Relaxed structures from a DFT study of Ta on Hf's site in HfZrO4 (Cmmm)

They can include metastable forms and reference structures, such as a clean host or a free molecule. Learned potentials proposed many of the starting structures, and made any amorphous part.

A periodic cell (Hf11O48TaZr12, charge +1), relaxed in r2SCAN:
72
Lattice="6.855 -6.8707 0 -6.855 -6.8707 0 0 0 -9.7154" pbc="T T T"
O 0 -12.451 -8.184
O 0.001 -1.296 -8.182
Zr 0.001 -10.275 -8.101
O -3.432 -8.982 -8.098
O 3.432 -8.982 -8.098
O 0.001 -8.191 -8.097
Zr -3.421 -6.873 -8.089
Zr 3.42 -6.873 -8.086
O 0.001 -5.551 -8.095
O -3.431 -4.764 -8.099
O 3.433 -4.765 -8.099
Zr 0.001 -3.453 -8.101
Hf 0 -13.74 -6.468
O -1.34 -10.329 -6.484
O 1.342 -10.329 -6.484
O -4.786 -6.873 -6.486
O -2.086 -6.873 -6.48
Hf 0 -6.869 -6.472
O 2.087 -6.872 -6.479
O 4.787 -6.873 -6.486
Hf -3.427 -3.438 -6.478
O -1.341 -3.416 -6.483
O 1.343 -3.416 -6.482
Hf 3.429 -3.438 -6.478
O 0.001 -12.435 -4.859
Zr 0.001 -10.308 -4.857
O -3.418 -8.984 -4.858
O 3.42 -8.984 -4.859
O 0.001 -8.197 -4.859
Zr -3.437 -6.873 -4.858
Zr 3.439 -6.873 -4.856
O 0.001 -5.548 -4.858
O -3.418 -4.763 -4.858
O 3.419 -4.762 -4.858
Zr 0.001 -3.439 -4.858
O 0.001 -1.309 -4.858
O -1.34 -10.328 -3.233
O 1.342 -10.328 -3.233
O -4.785 -6.872 -3.23
O -2.085 -6.874 -3.237
Hf 0.002 -6.874 -3.245
O 2.087 -6.873 -3.236
O 4.787 -6.872 -3.231
Hf -3.428 -3.438 -3.238
O -1.341 -3.415 -3.234
O 1.343 -3.416 -3.233
Hf 3.429 -3.438 -3.238
Hf 0.002 -0.005 -3.239
Zr 0 -10.277 -1.615
O -3.431 -8.982 -1.618
O 3.432 -8.982 -1.618
O 0.001 -8.191 -1.619
Zr -3.418 -6.873 -1.629
Zr 3.423 -6.873 -1.627
O 0 -5.551 -1.622
O -3.43 -4.765 -1.618
O 3.432 -4.765 -1.618
Zr 0 -3.459 -1.615
O 0.001 -12.449 -1.533
O 0.001 -1.294 -1.538
Ta 0.001 -13.734 0
O -1.344 -10.297 -0.001
O 1.345 -10.298 0
O -4.841 -6.875 -0.001
O -2.091 -6.872 0
Hf 0.001 -6.863 0
O 2.093 -6.871 0
O 4.842 -6.875 0
Hf -3.428 -3.438 -0.001
O -1.344 -3.447 -0.001
O 1.345 -3.447 -0.001
Hf 3.428 -3.438 -0.001

A periodic cell (Hf11O48TaZr12, charge -1), relaxed in r2SCAN:
72
Lattice="6.855 -6.8707 0 -6.855 -6.8707 0 0 0 -9.7154" pbc="T T T"
Ta 0.001 -13.448 -9.709
Hf -3.447 -10.259 -9.709
Hf 3.446 -10.26 -9.707
O -1.434 -10.079 -9.712
O 1.432 -10.085 -9.705
O -2.112 -6.871 -9.704
Hf 0.001 -6.903 -9.71
O 2.114 -6.871 -9.712
O 4.857 -6.747 -9.702
O -1.338 -3.455 -9.708
O 1.337 -3.453 -9.709
Zr -0.002 -10.427 -8.186
O -0.004 -1.293 -8.16
O -3.501 -8.947 -8.079
O 3.502 -8.947 -8.077
O 0.003 -8.204 -8.09
Zr -3.441 -6.843 -8.074
Zr 3.426 -6.844 -8.078
O 0.004 -5.559 -8.091
O -3.456 -4.737 -8.094
O 3.452 -4.736 -8.097
Zr -0.003 -3.406 -8.095
O 0.044 -12.452 -7.893
Hf -3.406 -10.284 -6.472
O -1.355 -10.324 -6.479
O 1.355 -10.315 -6.473
Hf 3.401 -10.284 -6.47
O -4.767 -6.902 -6.451
O -2.091 -6.857 -6.488
Hf -0.001 -6.933 -6.492
O 2.092 -6.861 -6.484
O 4.77 -6.885 -6.46
O -1.347 -3.446 -6.471
O 1.347 -3.443 -6.472
Hf -0.004 -0.129 -6.458
O -3.409 -8.967 -4.851
O 3.412 -8.966 -4.851
O 0 -8.226 -4.851
Zr -3.426 -6.853 -4.853
O 3.408 -4.748 -4.851
Zr 0 -3.535 -4.85
O 0.002 -1.417 -4.851
O 0.001 -12.488 -4.849
Zr 0 -10.387 -4.848
Zr 3.431 -6.852 -4.849
O 0.002 -5.601 -4.85
O -3.409 -4.747 -4.849
Hf -3.402 -10.283 -3.232
O -1.356 -10.317 -3.228
O 1.355 -10.32 -3.224
Hf 3.404 -10.282 -3.229
O -4.766 -6.89 -3.243
O -2.088 -6.861 -3.217
Hf 0.004 -6.936 -3.208
O 2.095 -6.858 -3.214
O 4.77 -6.901 -3.248
O -1.348 -3.441 -3.23
O 1.347 -3.443 -3.229
Hf 0.008 -0.133 -3.241
O -0.023 -12.452 -1.809
O -3.501 -8.947 -1.624
O 3.501 -8.947 -1.62
O 0.001 -8.205 -1.611
Zr -3.423 -6.844 -1.623
Zr 3.441 -6.842 -1.626
O -0.002 -5.558 -1.612
O -3.452 -4.736 -1.606
O 3.455 -4.737 -1.607
Zr 0.002 -3.408 -1.606
Zr -0.001 -10.429 -1.511
O 0.002 -1.294 -1.539
O -4.854 -6.75 -0.001

A periodic cell (Hf11O48TaZr12, charge -1, atomic moments summing to 1.6 μB), relaxed in r2SCAN:
72
Lattice="6.855 -6.8707 0 -6.855 -6.8707 0 0 0 -9.7154" pbc="T T T"
O 1.352 -10.299 -9.713
O -4.793 -6.871 -9.714
O -2.083 -6.873 -9.712
O 1.351 -3.446 -9.712
Zr -0.01 -10.325 -8.102
O -3.429 -8.993 -8.094
O 3.436 -8.987 -8.095
O 0.003 -8.195 -8.096
Zr -3.442 -6.872 -8.104
Zr 3.436 -6.872 -8.1
O 0.002 -5.549 -8.097
O -3.429 -4.752 -8.094
O 3.437 -4.757 -8.096
Zr -0.011 -3.42 -8.099
O 0.008 -12.395 -8.036
O 0.009 -1.348 -8.037
O -1.348 -10.298 -6.474
O 1.347 -10.292 -6.475
Hf 3.421 -10.309 -6.478
O -4.767 -6.872 -6.471
O -2.079 -6.873 -6.476
Hf -0.002 -6.871 -6.483
O 2.083 -6.871 -6.483
O 4.766 -6.872 -6.478
O 1.349 -3.452 -6.476
O -1.35 -3.444 -6.475
Hf 3.422 -3.437 -6.477
Hf -0.002 -0.001 -6.486
O 0 -12.407 -4.858
Zr 0.001 -10.315 -4.855
O -3.432 -8.986 -4.859
O 3.433 -8.985 -4.858
O 0.001 -8.192 -4.859
Zr -3.418 -6.871 -4.864
Zr 3.419 -6.872 -4.851
O 0.001 -5.552 -4.858
O -3.432 -4.759 -4.859
O 3.434 -4.759 -4.857
Zr 0 -3.429 -4.859
O 0.001 -1.337 -4.858
Hf -3.42 -10.309 -3.238
O -1.347 -10.291 -3.239
O 1.352 -10.299 -3.241
Hf -6.852 -6.872 -3.23
O -4.765 -6.872 -3.237
O -2.081 -6.873 -3.234
Hf 0.003 -6.872 -3.234
O 2.08 -6.872 -3.241
O 4.769 -6.872 -3.246
O -1.346 -3.452 -3.241
Hf -3.419 -3.436 -3.239
O 1.351 -3.446 -3.243
O -0.007 -12.396 -1.679
O -0.007 -1.349 -1.68
Zr 0.013 -10.325 -1.616
O -3.436 -8.986 -1.621
O 3.431 -8.993 -1.623
O -0.001 -8.194 -1.619
Zr -3.433 -6.871 -1.616
Zr 3.443 -6.872 -1.613
O -0.001 -5.55 -1.619
O -3.434 -4.757 -1.621
O 3.43 -4.752 -1.622
Zr 0.012 -3.42 -1.616
O -1.35 -10.298 -0.004
Hf 0.001 -6.872 0.001
O 2.085 -6.872 -0.004
O 4.795 -6.874 -0.004
Hf -3.426 -3.437 0
O -1.349 -3.445 -0.003
Hf 3.429 -3.437 -0.001
Ta 0.001 -0.001 0

A periodic cell (Hf11O48TaZr12, charge -3), relaxed in r2SCAN:
72
Lattice="6.855 -6.8707 0 -6.855 -6.8707 0 0 0 -9.7154" pbc="T T T"
Hf -3.446 -10.187 -9.711
O 1.398 -10.171 -9.695
Hf 3.435 -10.212 -9.705
Hf -0.019 -6.953 -9.678
O -2.167 -6.865 -9.655
O 2.1 -6.865 -9.683
Ta -0.093 -13.406 -9.539
Zr -0.017 -10.624 -8.167
O -3.528 -8.916 -8.074
O 3.53 -8.912 -8.089
O -0.022 -8.238 -8.085
Zr -3.706 -6.743 -8.052
Zr 3.727 -6.746 -8.116
O -0.014 -5.551 -8.109
O -3.388 -4.682 -8.088
O 3.446 -4.689 -8.116
Zr -0.012 -3.416 -8.098
O 0.017 -1.312 -8.146
O 0.909 -12.501 -7.89
O -1.351 -10.437 -6.496
Hf -3.418 -10.232 -6.478
Hf 3.401 -10.215 -6.476
Hf -0.001 -6.93 -6.53
Hf 6.824 -6.88 -6.516
O -2.127 -6.827 -6.526
O 2.094 -6.845 -6.524
O -1.348 -3.422 -6.468
O 1.348 -3.447 -6.477
O 1.361 -10.274 -6.447
O -4.761 -7.104 -6.301
O 4.782 -6.977 -6.303
O 0.006 -12.436 -4.873
O -0.047 -8.213 -4.858
Zr 3.338 -6.843 -4.874
O -0.02 -5.577 -4.865
O -3.418 -4.742 -4.88
O 3.38 -4.735 -4.875
Zr -0.006 -3.473 -4.858
O -0.015 -1.378 -4.868
Zr 0.016 -10.346 -4.843
O -3.327 -8.992 -4.825
O 3.374 -8.974 -4.816
Zr -3.376 -6.855 -4.844
O 4.735 -6.837 -3.259
Hf -3.404 -10.324 -3.232
O -1.354 -10.347 -3.22
O 1.336 -10.341 -3.218
Hf 3.396 -10.319 -3.233
O -4.775 -6.852 -3.248
O -2.088 -6.854 -3.192
Hf -0.029 -6.885 -3.204
O 2.033 -6.856 -3.231
O -1.363 -3.469 -3.245
O 1.35 -3.465 -3.245
Hf -0.033 -0.093 -3.237
O -0.016 -12.456 -1.705
O -3.483 -8.955 -1.661
O 3.423 -8.968 -1.653
O -0.023 -1.349 -1.654
O -0.007 -8.21 -1.626
Zr -3.447 -6.84 -1.583
Zr 3.354 -6.847 -1.61
O -0.026 -5.564 -1.599
O -3.443 -4.728 -1.586
O 3.436 -4.728 -1.58
Zr -0.002 -3.386 -1.613
Zr -0.035 -10.431 -1.502
O 4.839 -6.951 -0.198
O -4.873 -6.854 -0.093
O -1.433 -10.055 -0.006
O -1.344 -3.422 -0.004
O 1.33 -3.431 0

A periodic cell (Hf11O48TaZr12, charge -2, atomic moments summing to 0.8 μB), relaxed in r2SCAN:
72
Lattice="6.855 -6.8707 0 -6.855 -6.8707 0 0 0 -9.7154" pbc="T T T"
Ta -0.004 -13.408 -9.708
Hf -3.449 -10.244 -9.71
Hf 3.441 -10.245 -9.707
O -1.448 -10.041 -9.714
O 1.44 -10.04 -9.702
O -2.1 -6.885 -9.709
Hf -0.001 -6.914 -9.708
O 2.094 -6.886 -9.708
O -4.832 -6.79 -9.704
O 4.823 -6.793 -9.713
O -1.341 -3.448 -9.711
O 1.333 -3.448 -9.705
Zr -0.006 -10.436 -8.208
O -3.498 -8.956 -8.066
O 3.499 -8.952 -8.067
O -0.008 -8.205 -8.084
Zr -3.451 -6.843 -8.098
Zr 3.443 -6.84 -8.091
O -0.003 -5.557 -8.094
O -3.454 -4.729 -8.1
O 3.453 -4.731 -8.101
Zr -0.008 -3.393 -8.096
O -0.007 -1.3 -8.148
O 0.013 -12.456 -7.882
Hf -3.404 -10.289 -6.472
O -1.359 -10.328 -6.473
O 1.352 -10.323 -6.472
Hf 3.393 -10.29 -6.473
O -4.772 -6.881 -6.453
O -2.089 -6.853 -6.479
Hf -0.005 -6.931 -6.497
O 2.083 -6.858 -6.484
O 4.765 -6.881 -6.454
O -1.351 -3.451 -6.47
O 1.343 -3.449 -6.472
Hf -0.004 -0.135 -6.457
O -0.003 -12.489 -4.851
O -3.42 -8.972 -4.852
O -0.004 -8.229 -4.851
Zr -3.422 -6.859 -4.855
O -0.004 -5.6 -4.85
O -3.41 -4.749 -4.851
O 3.403 -4.749 -4.851
Zr -0.004 -3.54 -4.851
O -0.003 -1.426 -4.851
Zr -0.005 -10.393 -4.85
O 3.414 -8.973 -4.85
Zr 3.413 -6.859 -4.846
Hf -3.4 -10.29 -3.23
O -1.359 -10.323 -3.228
O 1.352 -10.326 -3.229
Hf 3.397 -10.29 -3.228
O -4.771 -6.882 -3.247
O -2.091 -6.858 -3.216
Hf -0.002 -6.936 -3.206
O 2.08 -6.854 -3.224
O 4.766 -6.88 -3.249
O 1.343 -3.451 -3.232
O -1.35 -3.448 -3.23
Hf -0.003 -0.141 -3.237
O -0.017 -12.456 -1.819
O -3.506 -8.952 -1.635
O 3.49 -8.956 -1.636
O -0.001 -8.206 -1.617
Zr -3.449 -6.841 -1.608
Zr 3.444 -6.843 -1.603
O -0.004 -5.555 -1.608
O -3.46 -4.732 -1.6
O 3.446 -4.728 -1.602
Zr 0.001 -3.4 -1.605
O 0 -1.301 -1.551
Zr -0.001 -10.437 -1.492

A periodic cell (Hf11O48TaZr12, atomic moments summing to 0.8 μB), relaxed in r2SCAN:
72
Lattice="6.855 -6.8707 0 -6.855 -6.8707 0 0 0 -9.7154" pbc="T T T"
Ta 0.001 -13.736 -9.708
Hf -3.427 -10.301 -9.708
O -1.348 -10.287 -9.708
O 1.35 -10.287 -9.708
Hf 3.429 -10.301 -9.708
O -4.833 -6.865 -9.71
O -2.095 -6.864 -9.707
Hf 0.001 -6.864 -9.708
O 2.097 -6.865 -9.709
O 4.834 -6.865 -9.707
O -1.348 -3.446 -9.708
O 1.35 -3.446 -9.709
O 0.004 -12.403 -8.073
Zr -0.001 -10.308 -8.091
O -3.437 -8.975 -8.091
O 3.438 -8.975 -8.09
O 0.002 -8.185 -8.09
Zr -3.429 -6.865 -8.08
Zr 3.427 -6.864 -8.081
O 0.001 -5.547 -8.089
O -3.437 -4.756 -8.09
O 3.438 -4.756 -8.09
Zr 0 -3.426 -8.092
O 0.004 -1.329 -8.076
Hf 0 -13.739 -6.481
Hf -3.428 -10.3 -6.469
O -1.348 -10.296 -6.469
O 1.349 -10.295 -6.469
Hf 3.427 -10.301 -6.469
O -4.772 -6.867 -6.469
O -2.088 -6.866 -6.477
Hf 0 -6.868 -6.468
O 2.088 -6.867 -6.477
O 4.774 -6.867 -6.471
O -1.348 -3.436 -6.47
O 1.349 -3.436 -6.47
O 0.001 -12.412 -4.851
Zr 0.001 -10.315 -4.851
O -3.427 -8.976 -4.85
O 3.429 -8.976 -4.851
O 0.001 -8.187 -4.85
Zr -3.433 -6.865 -4.851
Zr 3.435 -6.864 -4.85
O 0.001 -5.545 -4.85
O 3.429 -4.755 -4.851
Zr 0.001 -3.424 -4.851
O 0 -1.321 -4.851
O -3.428 -4.755 -4.85
Hf -3.425 -10.3 -3.232
O -1.347 -10.295 -3.232
O 1.35 -10.295 -3.232
Hf 3.43 -10.3 -3.232
Hf -6.853 -6.869 -3.22
O -4.772 -6.867 -3.23
O -2.087 -6.866 -3.224
Hf 0.001 -6.868 -3.232
O 2.089 -6.866 -3.224
O 4.773 -6.867 -3.232
O -1.347 -3.436 -3.232
O 1.35 -3.435 -3.232
O -0.003 -12.403 -1.627
Zr 0.002 -10.308 -1.609
O -3.436 -8.975 -1.611
O 3.439 -8.975 -1.61
O 0 -8.185 -1.611
Zr -3.425 -6.865 -1.62
Zr 3.431 -6.864 -1.621
O 0 -5.547 -1.612
O -3.437 -4.756 -1.611
O 3.439 -4.756 -1.611
Zr 0.003 -3.425 -1.609
O -0.003 -1.329 -1.624

A periodic cell (Hf11O48TaZr12, charge -2, atomic moments summing to 0.8 μB), relaxed in r2SCAN:
72
Lattice="6.855 -6.8707 0 -6.855 -6.8707 0 0 0 -9.7154" pbc="T T T"
O 1.341 -10.287 -9.709
Hf 3.416 -10.303 -9.71
O -1.368 -10.229 -9.71
O -2.058 -6.864 -9.654
Hf -0.004 -6.864 -9.713
O 2.119 -6.861 -9.712
O 4.834 -6.86 -9.702
O -1.368 -3.496 -9.712
O 1.339 -3.442 -9.706
Hf 3.415 -3.427 -9.712
Ta -6.743 -6.862 -9.564
O -0.15 -12.285 -8.073
Zr -0.022 -10.259 -8.081
O -3.519 -8.972 -8.098
O 3.444 -8.983 -8.087
O 0.039 -8.167 -8.087
Zr -3.686 -6.863 -8.138
Zr 3.453 -6.863 -8.078
O 0.037 -5.562 -8.087
O -3.516 -4.753 -8.095
O 3.443 -4.741 -8.086
Zr -0.024 -3.468 -8.081
O -0.156 -1.443 -8.073
Hf -6.795 -6.862 -6.585
Hf -3.442 -10.287 -6.467
O 1.342 -10.293 -6.458
Hf 3.413 -10.31 -6.468
O -1.369 -10.231 -6.454
O -2.086 -6.864 -6.516
Hf -0.032 -6.863 -6.466
O 2.101 -6.862 -6.472
O 4.782 -6.861 -6.465
O -1.369 -3.495 -6.45
O 1.341 -3.432 -6.458
O -4.8 -6.863 -6.301
O 3.43 -8.976 -4.857
Zr -3.35 -6.861 -4.87
Zr 3.471 -6.861 -4.856
O 3.43 -4.746 -4.855
O -0.01 -12.4 -4.84
Zr -0.009 -10.338 -4.849
O -3.418 -8.986 -4.843
O 0.026 -8.189 -4.846
O 0.027 -5.539 -4.847
O -3.42 -4.738 -4.841
Zr -0.01 -3.388 -4.848
O -0.01 -1.325 -4.844
O -2.006 -6.861 -3.264
Hf -3.436 -10.295 -3.231
O -1.355 -10.295 -3.229
O 1.345 -10.29 -3.226
Hf 3.419 -10.298 -3.231
Hf -6.775 -6.861 -3.209
O -4.729 -6.866 -3.247
Hf 0.063 -6.863 -3.229
O 2.134 -6.862 -3.22
O 4.805 -6.866 -3.234
O -1.355 -3.424 -3.229
O 1.345 -3.433 -3.226
O -0.015 -12.396 -1.602
Zr -0.016 -10.341 -1.598
O -3.409 -8.985 -1.618
O 3.437 -8.975 -1.606
O 0.02 -8.188 -1.615
Zr -3.3 -6.862 -1.608
Zr 3.509 -6.862 -1.591
O 0.019 -5.537 -1.614
O -3.401 -4.736 -1.621
O 3.438 -4.749 -1.609
Zr -0.016 -3.385 -1.6
O -0.01 -1.327 -1.591
O -4.824 -6.841 -0.275

A periodic cell (Hf23O96TaZr24, charge +1), relaxed in r2SCAN:
144
Lattice="-13.71 0 0 -6.855 -6.8707 9.7154 -6.855 6.8707 9.7154" pbc="T T T"
O -11.697 0.001 0.001
O -8.953 0.001 0.001
Hf -6.855 0.002 0.001
O -4.757 0.001 0
O -2.013 0.001 0
Zr -10.275 0.001 1.631
Zr -3.436 0.001 1.631
O -15.78 0.001 3.227
Hf -13.71 0.002 3.247
O -11.64 0.001 3.227
O -8.943 0.001 3.233
Hf -6.855 0.001 3.233
O -4.767 0.001 3.233
O -13.71 -1.314 4.835
O -13.71 1.317 4.835
Zr -13.71 -3.434 4.855
Zr -6.855 -3.435 4.862
O -10.281 -2.111 4.861
O -3.429 -2.111 4.861
O -6.855 -1.323 4.856
Zr -17.133 0.001 4.863
Zr -10.287 0.001 4.863
O -6.855 1.325 4.855
O -10.281 2.113 4.86
O -3.429 2.113 4.86
Zr -6.855 3.436 4.862
O -8.197 -3.451 6.49
O -5.513 -3.451 6.49
Hf -17.136 -3.437 6.478
O -15.055 -3.432 6.473
O -12.365 -3.432 6.473
Hf -10.284 -3.437 6.478
O -15.79 0.001 6.476
Hf -13.71 0.002 6.478
O -11.63 0.001 6.476
O -8.937 0.001 6.474
Hf -6.855 0.002 6.466
O -4.773 0.001 6.474
Hf -17.136 3.439 6.478
O -15.054 3.435 6.473
O -12.366 3.435 6.473
Hf -10.284 3.439 6.478
O -8.197 3.454 6.488
O -5.513 3.454 6.489
O -13.71 -5.548 8.099
O -17.142 -4.763 8.101
O -10.278 -4.763 8.101
Zr -13.71 -3.432 8.096
Zr -6.855 -3.405 8.103
O -17.138 -2.112 8.095
O -10.282 -2.112 8.095
O -13.71 -1.319 8.092
O -6.855 -1.321 8.096
Zr -17.137 0.001 8.099
Zr -10.283 0.001 8.099
O -13.71 1.321 8.092
O -6.855 1.325 8.094
O -17.138 2.115 8.095
O -10.282 2.115 8.095
Zr -13.71 3.435 8.097
Zr -6.855 3.413 8.103
O -17.142 4.765 8.101
O -10.278 4.765 8.101
O -13.71 5.55 8.1
O -6.855 -5.575 8.184
O -6.855 5.578 8.181
Ta -6.855 -6.865 9.717
O -19.221 -3.422 9.716
Hf -17.134 -3.432 9.716
O -15.056 -3.432 9.716
O -12.364 -3.432 9.716
Hf -10.286 -3.432 9.716
O -8.2 -3.421 9.716
O -18.487 0.002 9.716
O -15.792 0.001 9.716
Hf -13.71 0.001 9.717
O -11.628 0.001 9.716
O -8.933 0.002 9.716
Hf -6.855 0.005 9.716
O -19.22 3.424 9.716
Hf -17.135 3.434 9.716
O -15.056 3.435 9.716
O -12.365 3.435 9.716
Hf -10.286 3.434 9.716
O -8.2 3.425 9.716
O -20.565 -5.575 11.248
O -20.565 5.578 11.25
O -13.71 -5.548 11.333
O -17.142 -4.763 11.331
O -10.278 -4.763 11.331
Zr -20.565 -3.404 11.329
Zr -13.71 -3.432 11.335
O -17.138 -2.112 11.337
O -10.282 -2.112 11.337
O -20.565 -1.32 11.336
O -13.71 -1.319 11.34
Zr -17.137 0.001 11.333
Zr -10.283 0.001 11.333
O -20.565 1.325 11.338
O -13.71 1.322 11.34
O -17.138 2.115 11.337
O -10.282 2.115 11.337
Zr -20.565 3.414 11.329
Zr -13.71 3.435 11.336
O -17.142 4.765 11.331
O -10.278 4.765 11.331
O -13.71 5.55 11.332
O -21.907 -3.452 12.942
O -19.223 -3.452 12.942
O -21.907 3.455 12.943
O -19.223 3.454 12.944
Hf -17.136 -3.437 12.954
O -15.055 -3.432 12.959
O -12.365 -3.432 12.959
Hf -10.284 -3.437 12.954
O -22.647 0.002 12.958
Hf -20.565 0.004 12.966
O -18.483 0.002 12.958
O -15.79 0.001 12.956
Hf -13.71 0.002 12.955
O -11.63 0.001 12.956
Hf -17.136 3.44 12.954
O -15.055 3.435 12.959
O -12.366 3.434 12.959
Hf -10.284 3.44 12.954
Zr -20.565 -3.433 14.569
O -17.139 -2.111 14.571
O -10.281 -2.111 14.571
O -20.565 -1.322 14.576
O -13.71 -1.314 14.596
Zr -17.133 0.001 14.569
Zr -10.287 0.001 14.569
O -20.565 1.325 14.577
O -13.71 1.317 14.596
O -17.139 2.113 14.572
O -10.281 2.113 14.572
O -22.653 0.001 16.2
Hf -20.565 0.001 16.199
O -18.477 0.001 16.199
O -15.78 0.002 16.205
Hf -13.71 0 16.188
O -11.64 0.002 16.205
Zr -23.985 0.001 17.801
Zr -17.144 0.001 17.801

A periodic cell (Hf23O96TaZr24, charge -1, atomic moments summing to 1.6 μB), relaxed in r2SCAN:
144
Lattice="-13.71 0 0 -6.855 -6.8707 9.7154 -6.855 6.8707 9.7154" pbc="T T T"
O -11.653 -0.001 0.001
O -8.936 0 -0.001
Hf -6.855 0 0
O -4.774 0 0
Ta 0 0 0
Zr -10.295 0 1.609
Zr -3.415 0.001 1.611
O -15.797 0.001 3.24
Hf -13.708 -0.004 3.218
O -11.621 0 3.242
O -8.934 0 3.236
Hf -6.855 0.001 3.242
O -4.774 0 3.234
Zr -13.708 -3.433 4.859
O -10.284 -2.113 4.855
O -3.426 -2.113 4.855
O -13.71 -1.329 4.873
O -6.855 -1.322 4.857
Zr -10.278 0 4.85
Zr -3.429 0 4.85
O -13.71 1.327 4.872
O -6.855 1.324 4.858
O -10.283 2.114 4.854
O -3.426 2.113 4.854
Zr -13.708 3.431 4.857
Hf -17.138 -3.433 6.477
O -15.057 -3.438 6.48
O -12.362 -3.436 6.48
Hf -10.279 -3.433 6.477
O -8.203 -3.424 6.469
O -5.506 -3.425 6.469
O -15.793 0 6.475
Hf -13.709 0 6.472
O -11.627 0 6.475
O -8.936 0.001 6.478
Hf -6.855 0.001 6.484
O -4.772 0.001 6.476
Hf -17.138 3.432 6.477
O -15.057 3.437 6.479
O -12.362 3.437 6.479
Hf -10.279 3.433 6.477
O -8.203 3.426 6.472
O -5.507 3.427 6.472
O -6.858 -5.524 8.047
O -13.71 -5.548 8.096
O -17.141 -4.75 8.095
O -10.283 -4.748 8.094
Zr -6.852 -3.451 8.098
Zr -13.709 -3.435 8.095
O -17.136 -2.11 8.095
O -10.286 -2.11 8.096
O -13.71 -1.324 8.099
O -6.855 -1.318 8.095
Zr -17.137 0 8.093
Zr -10.283 0 8.093
O -13.71 1.324 8.099
O -6.855 1.322 8.096
O -17.135 2.11 8.095
O -10.286 2.11 8.096
Zr -13.709 3.435 8.095
Zr -6.852 3.453 8.102
O -17.141 4.75 8.094
O -10.281 4.748 8.094
O -13.71 5.547 8.096
O -6.858 5.532 8.052
O -8.912 -6.87 9.714
O -19.215 -3.425 9.716
Hf -17.139 -3.435 9.716
O -15.056 -3.436 9.715
O -12.364 -3.436 9.716
Hf -10.281 -3.435 9.715
O -8.205 -3.425 9.715
O -18.48 0 9.715
O -15.791 0 9.715
Hf -13.71 0 9.715
O -11.629 0 9.716
O -8.939 0 9.715
Hf -6.855 0 9.715
O -19.215 3.425 9.716
Hf -17.139 3.436 9.716
O -15.055 3.436 9.714
O -12.364 3.436 9.715
Hf -10.281 3.436 9.715
O -8.205 3.425 9.715
O -13.71 -5.547 11.334
O -17.139 -4.748 11.337
O -10.279 -4.75 11.337
Zr -20.568 -3.452 11.329
Zr -13.711 -3.435 11.335
O -17.133 -2.11 11.335
O -10.284 -2.11 11.335
O -20.565 -1.321 11.335
O -13.71 -1.324 11.331
Zr -17.136 0 11.338
Zr -10.283 0 11.337
O -20.565 1.319 11.336
O -13.71 1.324 11.331
O -17.133 2.11 11.335
O -10.284 2.11 11.335
Zr -13.711 3.436 11.335
Zr -20.568 3.452 11.333
O -17.137 4.748 11.336
O -10.279 4.75 11.336
O -13.71 5.548 11.335
O -20.562 -5.532 11.379
O -20.562 5.524 11.384
Hf -20.565 -0.001 12.946
O -12.363 3.438 12.95
O -21.913 -3.427 12.958
O -19.217 -3.426 12.958
Hf -17.14 -3.432 12.954
O -15.057 -3.436 12.952
O -12.363 -3.437 12.951
Hf -10.281 -3.432 12.953
O -22.647 -0.001 12.955
O -18.484 -0.001 12.952
O -15.793 0.001 12.956
Hf -13.71 0.001 12.958
O -11.627 0.001 12.955
O -21.913 3.425 12.961
O -19.216 3.424 12.961
Hf -17.141 3.433 12.954
O -15.057 3.437 12.95
Hf -10.281 3.433 12.953
Zr -13.711 -3.43 14.573
O -17.136 -2.113 14.576
O -10.284 -2.113 14.576
O -20.564 -1.324 14.573
O -13.71 -1.326 14.558
Zr -23.991 0 14.58
Zr -17.142 0.001 14.58
O -20.564 1.322 14.573
O -13.71 1.329 14.557
O -17.136 2.113 14.576
O -10.284 2.113 14.576
Zr -13.711 3.434 14.571
O -22.646 0 16.197
Hf -20.564 -0.001 16.189
O -18.486 0 16.195
O -15.798 0 16.189
Hf -13.711 0.004 16.212
O -11.623 0 16.191
Zr -24.004 0 17.82
Zr -17.125 0 17.822
